Computed properties of ZrMoS4 (P2/m)

ZrMoS4 was derived from ZrMoTe4 (P2/m; itself made from ZrTiSe4 by substitution) by replacing Te by S.

Method
rev-vdW-DF2: plane-wave DFT (VASP), gave the structure

Computing times, on virtual CPUs of a shared server
Method | k-points | One run
rev-vdW-DF2 (VASP) | 7×11×6 | not given
r2SCAN (GPAW) | 7×11×6 | 7.4 min on 8 CPUs
One run is the wall time to compute the 6-atom cell from scratch, at fixed geometry with those k-points, plus any analysis of its bands, orbitals and charges, which differs between methods.

A machine-learned potential finds that this structure, once disturbed, distorts and gains at least 33 meV per atom. The density of states is a broadened average over interpolated bands, and can be 20% or more from the value at the Fermi level itself. The formation energy's elemental references include the S8 molecule.

Structure
The crystal is monoclinic (P2/m). Its primitive cell in fractional coordinates:
a, b, c = 5.913, 3.4, 5.776 Å; α, β, γ = 90°, 90.23°, 90°
Zr 0.5 0.5 0
Mo 0 0 0
S 0.3216 0 0.2692
S 0.1527 0.5 0.738
S 0.8473 0.5 0.262
S 0.6784 0 0.7308

Properties
Property | rev-vdW-DF2
Formation energy (eV/atom) | −1.153
Volume per atom (Å³) | 19.35
Density of states at E_F (states/eV per atom) | 0.61

It has no band gap in rev-vdW-DF2, and the states at the Fermi level are mainly Mo d and S p.